Relaxed structures: Ti2NiAl

Films of Ti2NiAl with (100) faces were cut to different thicknesses. Each has the bulk's composition, and bare surfaces. Indices refer to the conventional cell of the ordered crystal (I4/mmm). On the tetragonal axes of the simpler crystal in which Al and Ti aren't told apart, (100) is of the type {110}. The in-plane lattice was held at the bulk's, and all atoms relaxed.

Ti2NiAl (I4/mmm), relaxed in PBEsol:
{"group": "I4/mmm", "cell": {"a": 4.117, "c": 13.416}, "sites": [["Al", "4e", 0, 0, 0.3556], ["Ni", "4d", 0, 0.5, 0.25], ["Ti", "4c", 0, 0.5, 0], ["Ti", "4e", 0, 0, 0.1394]]}

The (100) surface of Ti2NiAl (I4/mmm), 4.1 Å film, relaxed in r2SCAN:
16
Lattice="13.5523 0 0 0 4.139 0 0 0 15.0582" pbc="T T F"
Ti 0 0 6.54
Al 1.992 2.07 6.523
Al 11.56 2.07 6.523
Ni 3.326 0 6.628
Ni 10.227 0 6.628
Ti 4.885 2.07 6.568
Ti 8.667 2.07 6.568
Ti 6.776 0 6.748
Ti 0 2.07 8.31
Ni 3.45 2.07 8.43
Ni 10.102 2.07 8.43
Ti 1.891 0 8.49
Al 4.784 0 8.535
Al 8.768 0 8.535
Ti 11.661 0 8.49
Ti 6.776 2.07 8.518

The (100) surface of Ti2NiAl (I4/mmm), 4.1 Å film, relaxed in PBEsol:
16
Lattice="13.4164 0 0 0 4.117 0 0 0 15.0582" pbc="T T F"
Ti 0 0 6.522
Al 1.975 2.059 6.494
Al 11.441 2.059 6.494
Ni 3.313 0 6.632
Ni 10.103 0 6.632
Ti 4.858 2.059 6.582
Ti 8.558 2.059 6.582
Ti 6.708 0 6.781
Ti 0 2.059 8.277
Ni 3.395 2.059 8.426
Ni 10.021 2.059 8.426
Ti 1.85 0 8.476
Ti 11.566 0 8.476
Ti 6.708 2.059 8.537
Al 4.733 0 8.565
Al 8.683 0 8.565

The (100) surface of Ti2NiAl (I4/mmm), 6.2 Å film, relaxed in r2SCAN:
24
Lattice="13.5523 0 0 0 4.139 0 0 0 17.1164" pbc="T T F"
Ti 0 0 6.535
Al 1.971 2.07 6.542
Ti 4.817 2.07 6.535
Ti 8.735 2.07 6.535
Al 11.581 2.07 6.542
Ti 6.776 0 6.62
Ni 3.35 0 6.652
Ni 10.202 0 6.652
Ti 1.849 0 8.558
Al 4.848 0 8.558
Al 8.705 0 8.558
Ti 11.704 0 8.558
Ti 0 2.07 8.558
Ni 3.427 2.07 8.558
Ti 6.776 2.07 8.558
Ni 10.125 2.07 8.558
Ni 3.35 0 10.464
Ti 6.776 0 10.497
Ni 10.202 0 10.464
Ti 0 0 10.581
Al 1.971 2.07 10.575
Ti 4.817 2.07 10.581
Ti 8.735 2.07 10.581
Al 11.581 2.07 10.575

The (100) surface of Ti2NiAl (I4/mmm), 6.2 Å film, relaxed in PBEsol:
24
Lattice="13.4164 0 0 0 4.117 0 0 0 17.1164" pbc="T T F"
Al 1.957 2.059 6.542
Ti 4.801 2.059 6.539
Ti 8.615 2.059 6.539
Al 11.459 2.059 6.542
Ti 0 0 6.56
Ti 6.708 0 6.629
Ni 3.336 0 6.655
Ni 10.08 0 6.655
Ti 1.827 0 8.558
Al 4.809 0 8.558
Al 8.607 0 8.558
Ti 11.589 0 8.558
Ti 0 2.059 8.558
Ni 3.406 2.059 8.558
Ti 6.708 2.059 8.558
Ni 10.01 2.059 8.558
Ni 3.336 0 10.462
Ti 6.708 0 10.487
Ni 10.08 0 10.462
Ti 0 0 10.557
Al 1.957 2.059 10.574
Ti 4.801 2.059 10.577
Ti 8.615 2.059 10.577
Al 11.459 2.059 10.574

The (100) surface of Ti2NiAl (I4/mmm), 8.2 Å film, relaxed in r2SCAN:
32
Lattice="13.5523 0 0 0 4.139 0 0 0 19.1746" pbc="T T F"
Ti 0 0 6.523
Al 2.007 2.07 6.513
Ti 4.845 2.07 6.52
Ti 8.707 2.07 6.52
Al 11.545 2.07 6.513
Ni 3.365 0 6.648
Ni 10.187 0 6.648
Ti 6.776 0 6.66
Ti 0 2.07 8.419
Ti 1.877 0 8.515
Ti 11.675 0 8.515
Ni 3.427 2.07 8.549
Ti 6.776 2.07 8.498
Ni 10.125 2.07 8.549
Al 4.826 0 8.572
Al 8.726 0 8.572
Ni 3.349 0 10.626
Ni 10.203 0 10.626
Al 1.95 2.07 10.603
Al 11.603 2.07 10.603
Ti 0 0 10.676
Ti 4.899 2.07 10.66
Ti 8.653 2.07 10.66
Ti 6.776 0 10.755
Ti 0 2.07 12.515
Ni 3.411 2.07 12.527
Ni 10.141 2.07 12.527
Ti 1.931 0 12.655
Al 4.769 0 12.661
Al 8.783 0 12.661
Ti 11.621 0 12.655
Ti 6.776 2.07 12.652

The (100) surface of Ti2NiAl (I4/mmm), 8.2 Å film, relaxed in PBEsol:
32
Lattice="13.4164 0 0 0 4.117 0 0 0 19.1746" pbc="T T F"
Ti 0 0 6.525
Al 1.992 2.059 6.51
Ti 4.823 2.059 6.529
Ti 8.594 2.059 6.529
Al 11.424 2.059 6.51
Ni 3.356 0 6.657
Ti 6.708 0 6.685
Ni 10.061 0 6.657
Ti 0 2.059 8.409
Ti 1.845 0 8.514
Ti 11.572 0 8.514
Ni 3.397 2.059 8.547
Ti 6.708 2.059 8.512
Ni 10.019 2.059 8.547
Al 4.783 0 8.593
Al 8.633 0 8.593
Ni 3.311 0 10.627
Ni 10.105 0 10.627
Al 1.925 2.059 10.582
Al 11.491 2.059 10.582
Ti 0 0 10.662
Ti 4.864 2.059 10.661
Ti 8.553 2.059 10.661
Ti 6.708 0 10.765
Ti 0 2.059 12.49
Ni 3.353 2.059 12.518
Ni 10.064 2.059 12.518
Ti 1.885 0 12.646
Ti 11.531 0 12.646
Ti 6.708 2.059 12.65
Al 4.716 0 12.664
Al 8.7 0 12.664

The (100) surface of Ti2NiAl (I4/mmm), 10.3 Å film, relaxed in r2SCAN:
40
Lattice="13.5523 0 0 0 4.139 0 0 0 21.2328" pbc="T T F"
Al 1.985 2.07 6.526
Ti 4.805 2.07 6.508
Ti 8.747 2.07 6.508
Al 11.567 2.07 6.526
Ti 0 0 6.552
Ni 3.347 0 6.634
Ti 6.776 0 6.595
Ni 10.205 0 6.634
Ti 1.892 0 8.541
Al 4.837 0 8.539
Al 8.715 0 8.539
Ti 11.66 0 8.541
Ti 0 2.07 8.456
Ti 6.776 2.07 8.473
Ni 3.432 2.07 8.561
Ni 10.12 2.07 8.561
Ti 0 0 10.616
Ni 3.415 0 10.616
Ti 6.776 0 10.616
Ni 10.137 0 10.616
Al 1.966 2.07 10.616
Ti 4.911 2.07 10.616
Ti 8.641 2.07 10.616
Al 11.586 2.07 10.616
Ti 1.892 0 12.692
Al 4.837 0 12.694
Al 8.715 0 12.694
Ti 11.66 0 12.692
Ni 3.432 2.07 12.672
Ni 10.12 2.07 12.672
Ti 0 2.07 12.777
Ti 6.776 2.07 12.759
Ni 3.347 0 14.599
Ti 6.776 0 14.638
Ni 10.205 0 14.599
Ti 0 0 14.681
Al 1.985 2.07 14.707
Ti 4.805 2.07 14.725
Ti 8.747 2.07 14.725
Al 11.567 2.07 14.707

The (100) surface of Ti2NiAl (I4/mmm), 10.3 Å film, relaxed in PBEsol:
40
Lattice="13.4164 0 0 0 4.117 0 0 0 21.2328" pbc="T T F"
Al 1.972 2.059 6.525
Ti 4.786 2.059 6.528
Ti 8.63 2.059 6.528
Al 11.444 2.059 6.525
Ti 0 0 6.554
Ti 6.708 0 6.632
Ni 3.335 0 6.651
Ni 10.082 0 6.651
Ti 0 2.059 8.44
Ti 1.852 0 8.547
Ti 11.564 0 8.547
Ti 6.708 2.059 8.496
Al 4.789 0 8.563
Al 8.628 0 8.563
Ni 3.391 2.059 8.569
Ni 10.026 2.059 8.569
Ti 0 0 10.616
Ni 3.364 0 10.616
Ti 6.708 0 10.616
Ni 10.052 0 10.616
Al 1.936 2.059 10.616
Ti 4.875 2.059 10.616
Ti 8.542 2.059 10.616
Al 11.481 2.059 10.616
Ti 1.852 0 12.686
Al 4.789 0 12.67
Al 8.628 0 12.67
Ti 11.564 0 12.686
Ni 3.391 2.059 12.664
Ti 6.708 2.059 12.737
Ni 10.026 2.059 12.664
Ti 0 2.059 12.793
Ni 3.335 0 14.581
Ti 6.708 0 14.6
Ni 10.082 0 14.581
Ti 0 0 14.679
Al 1.972 2.059 14.708
Ti 4.786 2.059 14.705
Ti 8.63 2.059 14.705
Al 11.444 2.059 14.708
